Relaxed structures: Ba2LaTaO6

The amount of Cs in Ba2LaTaO6 was varied, by putting it in place of one Ba atom in cells of 70, 40 and 20 atoms. In each cell the atoms and the lattice relaxed.

Ba2LaTaO6 (R-3), relaxed in LDA (VASP):
{"group": "R-3", "cell": {"a": 6.085, "c": 14.497}, "sites": [["Ba", "6c", 0, 0, 0.2532], ["La", "3a", 0, 0, 0], ["O", "18f", 0.0342, 0.4497, 0.2456], ["Ta", "3b", 0, 0, 0.5]]}

Ba2LaTaO6 (R-3), relaxed in PBE0 (our DFT code):
{"group": "R-3", "cell": {"a": 6.141, "c": 14.791}, "sites": [["Ba", "6c", 0, 0, 0.2527], ["La", "3a", 0, 0, 0], ["O", "18f", 0.0339, 0.4565, 0.2444], ["Ta", "3b", 0, 0, 0.5]]}

Cs substituting for Ba in Ba2LaTaO6 (R-3), 7.14% Cs, spin-polarized, relaxed in r2SCAN (our DFT code):
{"group": "R3", "cell": {"a": 16.288, "c": 14.881}, "sites": [["Ba", "3a", 0, 0, 0.7493], ["Ba", "9b", 0.0475, 0.8089, 0.9193], ["Ba", "9b", 0.0491, 0.8098, 0.4173], ["Ba", "9b", 0.1388, 0.4293, 0.745], ["Ba", "9b", 0.1419, 0.4248, 0.2506], ["Cs", "3a", 0, 0, 0.2491], ["La", "3a", 0, 0, 0.0028], ["La", "9b", 0.0488, 0.8116, 0.6673], ["La", "9b", 0.1476, 0.4333, 0.9986], ["O", "9b", 0.0038, 0.8739, 0.0833], ["O", "9b", 0.0223, 0.5054, 0.748], ["O", "9b", 0.0226, 0.3036, 0.9168], ["O", "9b", 0.0233, 0.4237, 0.0946], ["O", "9b", 0.0439, 0.6881, 0.7549], ["O", "9b", 0.0505, 0.9362, 0.5851], ["O", "9b", 0.0699, 0.2409, 0.7592], ["O", "9b", 0.0829, 0.2135, 0.2399], ["O", "9b", 0.0935, 0.7313, 0.2352], ["O", "9b", 0.1182, 0.0477, 0.4328], ["O", "9b", 0.1212, 0.0024, 0.9093], ["O", "9b", 0.1616, 0.7295, 0.9103], ["O", "9b", 0.1714, 0.8117, 0.5786], ["O", "9b", 0.196, 0.1162, 0.7538], ["Ta", "3a", 0, 0, 0.5045], ["Ta", "9b", 0.0481, 0.8062, 0.1639], ["Ta", "9b", 0.1414, 0.4282, 0.501]]}

Cs substituting for Ba in Ba2LaTaO6 (R-3), 7.14% Cs, spin-polarized, relaxed in PBEsol (our DFT code):
{"group": "R3", "cell": {"a": 16.187, "c": 14.734}, "sites": [["Ba", "3a", 0, 0, 0.749], ["Ba", "9b", 0.0474, 0.809, 0.9201], ["Ba", "9b", 0.0491, 0.8099, 0.4171], ["Ba", "9b", 0.139, 0.4296, 0.7438], ["Ba", "9b", 0.1416, 0.4244, 0.2509], ["Cs", "3a", 0, 0, 0.2492], ["La", "3a", 0, 0, 0.0029], ["La", "9b", 0.0489, 0.8118, 0.6673], ["La", "9b", 0.1475, 0.4331, 0.9987], ["O", "9b", 0.0009, 0.8723, 0.083], ["O", "9b", 0.021, 0.304, 0.9181], ["O", "9b", 0.0247, 0.5052, 0.7462], ["O", "9b", 0.0247, 0.4259, 0.0948], ["O", "9b", 0.042, 0.687, 0.7538], ["O", "9b", 0.0533, 0.9384, 0.5865], ["O", "9b", 0.0707, 0.2434, 0.7584], ["O", "9b", 0.0821, 0.2126, 0.2402], ["O", "9b", 0.0964, 0.7319, 0.234], ["O", "9b", 0.1192, 0.0497, 0.4328], ["O", "9b", 0.1201, 0.0001, 0.9098], ["O", "9b", 0.1596, 0.7292, 0.9122], ["O", "9b", 0.1706, 0.8093, 0.5793], ["O", "9b", 0.1941, 0.1148, 0.7528], ["Ta", "3a", 0, 0, 0.5047], ["Ta", "9b", 0.0481, 0.806, 0.1639], ["Ta", "9b", 0.1414, 0.4282, 0.5009]]}

Cs substituting for Ba in Ba2LaTaO6 (R-3), 12.5% Cs, spin-polarized, relaxed in r2SCAN (our DFT code):
{"group": "R3", "cell": {"a": 12.327, "c": 14.902}, "sites": [["Ba", "3a", 0, 0, 0.7498], ["Ba", "9b", 0.0003, 0.5039, 0.2509], ["Ba", "9b", 0.1645, 0.83, 0.0795], ["Cs", "3a", 0, 0, 0.2496], ["La", "3a", 0, 0, 0.0034], ["La", "9b", 0.0028, 0.4995, 0.9989], ["O", "9b", 0.012, 0.2252, 0.7576], ["O", "9b", 0.0154, 0.7339, 0.7528], ["O", "9b", 0.051, 0.1547, 0.4312], ["O", "9b", 0.0616, 0.8854, 0.9081], ["O", "9b", 0.0674, 0.3778, 0.9129], ["O", "9b", 0.0993, 0.6828, 0.9079], ["O", "9b", 0.1499, 0.0998, 0.5816], ["O", "9b", 0.1922, 0.0671, 0.0849], ["Ta", "3a", 0, 0, 0.5029], ["Ta", "9b", 0.0042, 0.5013, 0.4985]]}

Cs substituting for Ba in Ba2LaTaO6 (R-3), 12.5% Cs, spin-polarized, relaxed in PBEsol (our DFT code):
{"group": "R3", "cell": {"a": 12.254, "c": 14.747}, "sites": [["Ba", "3a", 0, 0, 0.7497], ["Ba", "9b", 0.1629, 0.8294, 0.5839], ["Ba", "9b", 0.1653, 0.8298, 0.0774], ["Cs", "3a", 0, 0, 0.2495], ["La", "3a", 0, 0, 0.0038], ["La", "9b", 0.0023, 0.4995, 0.9985], ["O", "9b", 0.0107, 0.2219, 0.7577], ["O", "9b", 0.0154, 0.7309, 0.7525], ["O", "9b", 0.0484, 0.1551, 0.4305], ["O", "9b", 0.0586, 0.8836, 0.9082], ["O", "9b", 0.0647, 0.3749, 0.9144], ["O", "9b", 0.1026, 0.6844, 0.91], ["O", "9b", 0.1497, 0.1032, 0.5823], ["O", "9b", 0.1925, 0.0638, 0.0841], ["Ta", "3a", 0, 0, 0.5027], ["Ta", "9b", 0.0043, 0.5014, 0.4983]]}

Cs substituting for Ba in Ba2LaTaO6 (R-3), 12.5% Cs, spin-polarized, relaxed in PBE0 (our DFT code):
{"group": "R3", "cell": {"a": 12.299, "c": 14.887}, "sites": [["Ba", "3a", 0, 0, 0.7494], ["Ba", "9b", 0.001, 0.5048, 0.251], ["Ba", "9b", 0.1642, 0.8297, 0.0795], ["Cs", "3a", 0, 0, 0.2498], ["La", "3a", 0, 0, 0.0031], ["La", "9b", 0.0028, 0.499, 0.999], ["O", "9b", 0.0129, 0.2252, 0.7572], ["O", "9b", 0.015, 0.7327, 0.753], ["O", "9b", 0.0509, 0.1547, 0.4312], ["O", "9b", 0.0606, 0.8839, 0.9081], ["O", "9b", 0.0679, 0.3773, 0.9134], ["O", "9b", 0.0986, 0.6813, 0.907], ["O", "9b", 0.1501, 0.1001, 0.5819], ["O", "9b", 0.1916, 0.0665, 0.0853], ["Ta", "3a", 0, 0, 0.5032], ["Ta", "9b", 0.0043, 0.5011, 0.4983]]}

Cs substituting for Ba in Ba2LaTaO6 (R-3), 25% Cs, spin-polarized, relaxed in r2SCAN (our DFT code):
20
Lattice="-6.1831 0 0 -3.0916 5.3547 0 3.0916 1.7849 -9.965" pbc="T T T"
La -3.092 1.785 -9.931
Ba 0 3.57 -8.764
O -2.757 3.805 -8.732
O -4.601 5.84 -8.732
O -1.916 6.42 -8.732
Ta -3.092 5.355 -7.478
O -0.092 1.628 -6.376
O -4.455 4.461 -6.376
O -1.636 4.62 -6.376
Cs -3.092 1.785 -6.238
La 0 3.57 -4.994
Ba -3.092 5.355 -3.753
O -4.696 2.311 -3.534
O -1.834 2.911 -3.534
O -5.836 5.487 -3.534
Ta -3.092 1.785 -2.483
O -4.312 0.707 -1.285
O -1.547 1.267 -1.285
O -3.415 3.381 -1.285
Ba -6.183 3.57 -1.211

Cs substituting for Ba in Ba2LaTaO6 (R-3), 25% Cs, spin-polarized, relaxed in PBEsol (our DFT code):
20
Lattice="-6.1453 0 0 -3.0727 5.322 0 3.0727 1.774 -9.8528" pbc="T T T"
La -3.073 1.774 -9.821
Ba 0 3.548 -8.677
O -2.694 3.78 -8.648
O -4.597 5.765 -8.648
O -1.927 6.42 -8.648
Ta -3.073 5.322 -7.401
O -0.104 1.619 -6.287
O -4.423 4.422 -6.287
O -1.618 4.603 -6.287
Cs -3.073 1.774 -6.174
La 0 3.548 -4.938
Ba -3.073 5.322 -3.756
O -4.69 2.263 -3.496
O -1.841 2.93 -3.496
O -5.76 5.451 -3.496
Ta -3.073 1.774 -2.454
O -4.26 0.668 -1.25
O -1.521 1.299 -1.25
O -3.437 3.355 -1.25
Ba -6.145 3.548 -1.19

Cs substituting for Ba in Ba2LaTaO6 (R-3), 25% Cs, spin-polarized, relaxed in LDA (VASP):
20
Lattice="-6.1022 0 0 -3.0511 5.2847 0 3.0511 1.7616 -9.7465" pbc="T T T"
La -3.051 1.762 -9.715
Ba 0 3.523 -8.574
O -2.655 3.755 -8.566
O -4.574 5.707 -8.566
O -1.924 6.393 -8.566
Ta -3.051 5.285 -7.329
O -0.104 1.61 -6.215
O -4.394 4.389 -6.215
O -1.604 4.57 -6.215
Cs -3.051 1.762 -6.109
La 0 3.523 -4.882
Ba -3.051 5.285 -3.73
O -4.669 2.233 -3.457
O -1.834 2.926 -3.457
O -5.702 5.409 -3.457
Ta -3.051 1.762 -2.424
O -4.219 0.648 -1.226
O -1.503 1.307 -1.226
O -3.432 3.33 -1.226
Ba -6.102 3.523 -1.182

Cs substituting for Ba in Ba2LaTaO6 (R-3), 25% Cs, spin-polarized, relaxed in AM05 (SIESTA):
20
Lattice="-6.1712 0 0 -3.0856 5.3444 0 3.0856 1.7815 -9.9276" pbc="T T T"
La -3.086 1.781 -9.892
Ba 0 3.563 -8.745
O -2.738 3.796 -8.705
O -4.6 5.817 -8.705
O -1.919 6.42 -8.705
Ta -3.086 5.344 -7.455
O -0.098 1.625 -6.343
O -4.444 4.447 -6.343
O -1.63 4.617 -6.343
Cs -3.086 1.781 -6.216
La 0 3.563 -4.978
Ba -3.086 5.344 -3.751
O -4.694 2.302 -3.522
O -1.831 2.914 -3.522
O -5.818 5.473 -3.522
Ta -3.086 1.781 -2.473
O -4.301 0.699 -1.274
O -1.54 1.27 -1.274
O -3.416 3.376 -1.274
Ba -6.171 3.563 -1.199
